TmPdCoGe2 (P4/nmm)

The starting structure is that of LaPdRhGe2 (P4/nmm), with La replaced by Tm, and Rh replaced by Co.

Method
VASP relaxed the atoms and the lattice in PBE, with PBE PAW potentials (Co, Ge_d, Pd, Tm_3), a 520 eV cutoff, Gaussian smearing of 0.1 eV and 7×7×3 k-points along the computed cell's own vectors. The spins are collinear and spin–orbit coupling is left out, so no moment has an orbital part. An atom's moment is the part within a sphere round it, so the atoms' moments needn't add up to the cell's.

Computing times, on virtual CPUs of a shared server
Method | k-points | Work | Runs | Total CPU time
PBE (VASP) | 7×7×3 | 1 cell of 10 atoms, relaxed | 5 | 2.1 h
A total includes any relaxation, mostly from another method's geometry, and further runs for band edges, spin states, other properties or references, whose cells and meshes can differ.

The 4f electrons of Tm are frozen in the core, as in Tm³⁺, so no computed moment includes theirs. By Hund's rules the free ion has 7 μB, from spin and orbit together, and a crystal's field can lower that. The PBE formation energy is against the pure elements, each relaxed by the same method, and has no fitted corrections. In a test on known compounds, such values lay typically 0.05 eV per atom from measured enthalpies, and over 0.18 in one case of ten. It doesn't show whether the crystal is stable against other compounds.

Structure
The crystal is tetragonal (P4/nmm). Its 10-atom cell in POSCAR format:
TmPdCoGe2
1.0
3.9436 0 0
0 3.9436 0
0 0 10.9853
Co Ge Pd Tm
2 4 2 2
Direct
0 0 0
0.5 0.5 0
0 0 0.5
0.5 0.5 0.5
0 0.5 0.8825
0.5 0 0.1175
0 0.5 0.6566
0.5 0 0.3434
0 0.5 0.2246
0.5 0 0.7754

Spin moments in μB, without the 4f electrons of Tm, in the same order of atoms:
PBE: 0.00 0.00 0.00 0.00 0.00 0.00 0.00 0.00 0.00 0.00

Results
Net spin moment of the 10-atom cell, without the 4f electrons of Tm: PBE gives 0.00 μB
Formation energy: PBE gives −0.637 eV/atom
Volume: PBE gives 17.08 Å³ per atom

In PBE the state given has no atom with a moment of 0.1 μB or more, and no gap or one of under 0.1 eV. Its spins started with sizes of 2.5 μB on Co. The crystal was first relaxed from a start with parallel spins, and two other patterns of signs were then tried at that geometry. Both ended with much the same moments as the first. An order that wasn't tried may lie lower. The relaxation kept the symmetry of the atoms and their starting spins. Any distortions of under 0.02 Å were then averaged out.